Orthorhombic SrPrMn2O6 from first principles

The starting structure is Materials Project mp-1218059.

Method
VASP relaxed the atoms and the lattice in PBE+U, with PBE PAW potentials (O, Mn_pv, Sr_sv, Pr_3), a 520 eV cutoff, Gaussian smearing of 0.05 eV, U = 3.9 eV on Mn d and 3×4×4 k-points along the computed cell's own vectors. r2SCAN was run once at that geometry, with no U, from the same starting spins. The spins are collinear and spin–orbit coupling is left out, so no moment has an orbital part. An atom's moment is the part within a sphere round it, so the atoms' moments needn't add up to the cell's. In a test, such moments on V to Ni lay typically 0.2 to 0.4 μB from measured ordered moments. In a test, a search of spin orders like the one below ended with antiparallel spins for three in four known antiferromagnets, and with parallel ones for seven in eight ferromagnets.

Computing times, on virtual CPUs of a shared Intel Xeon server
Method | k-points | Work | Runs | Total CPU time
PBE+U (VASP) | 3×4×4 | 1 cell of 20 atoms, relaxed | 6 | 1.8 h
r2SCAN (VASP) | 3×4×4 | 1 cell of 20 atoms, fixed geometry | 1 | 48 min
A total includes any relaxation, mostly from another method's geometry, and further runs for band edges, spin states, other properties or references, whose cells and meshes can differ.

The 4f electrons of Pr are frozen in the core, as in Pr³⁺, so no computed moment includes theirs. By Hund's rules the free ion has 3.2 μB, from spin and orbit together, and a crystal's field can lower that. In a metal, r2SCAN tends to overstate moments. The PBE+U formation energy is against the pure elements, each relaxed by the same method but with no U on Mn. It includes the fitted corrections of Wang et al. (2021) that the Materials Project uses: −0.687 eV for each O and −1.668 eV for each Mn. In a test on known compounds, such values lay typically 0.05 eV per atom from measured enthalpies, and over 0.18 in one case of ten. It doesn't show whether the crystal is stable against other compounds.

Results
Net spin moment of the 20-atom cell, without the 4f electrons of Pr: PBE+U gives 14.00 μB, r2SCAN gives 14.00 μB
Formation energy: PBE+U gives −2.734 eV/atom
Volume: PBE+U gives 11.93 Å³ per atom

In PBE+U the state given has parallel spins, and no gap or one of under 0.1 eV. Its spins started with sizes of 5 μB on Mn. The crystal was first relaxed from a start with parallel spins, and two other patterns of signs were then tried at that geometry. The first state is the one given. The nearest other had antiparallel spins that cancel, and lay 57 meV per atom of Mn above it. An order that wasn't tried may lie lower. The relaxation kept the symmetry of the atoms and their starting spins. Any distortions of under 0.02 Å were then averaged out.

Structure
The crystal is orthorhombic (Pmn21). Its 20-atom cell in POSCAR format:
SrPrMn2O6
1.0
7.768 0 0
0 5.5377 0
0 0 5.5446
O Mn Sr Pr
12 4 2 2
Direct
0.5 0.7547 0.571
0.5 0.2646 0.9491
0 0.7354 0.4491
0 0.2453 0.071
0.7148 0.9703 0.2204
0.2807 0.4837 0.2657
0.2193 0.5163 0.7657
0.7852 0.0297 0.7204
0.7807 0.5163 0.7657
0.2148 0.0297 0.7204
0.2852 0.9703 0.2204
0.7193 0.4837 0.2657
0.7502 0.2472 0.0003
0.2502 0.7528 0.5003
0.2498 0.2472 0.0003
0.7498 0.7528 0.5003
0.5 0.233 0.498
0 0.767 0.998
0.5 0.7187 0.0091
0 0.2813 0.5091

Spin moments in μB, without the 4f electrons of Pr, in the same order of atoms:
PBE+U: −0.08 −0.07 −0.07 −0.08 −0.06 −0.06 −0.06 −0.06 −0.06 −0.06 −0.06 −0.06 3.62 3.62 3.62 3.62 0.00 0.00 0.02 0.02
r2SCAN: −0.01 0.00 0.00 −0.01 0.00 0.00 0.00 0.00 0.00 0.00 0.00 0.00 3.38 3.38 3.38 3.38 0.00 0.00 0.02 0.02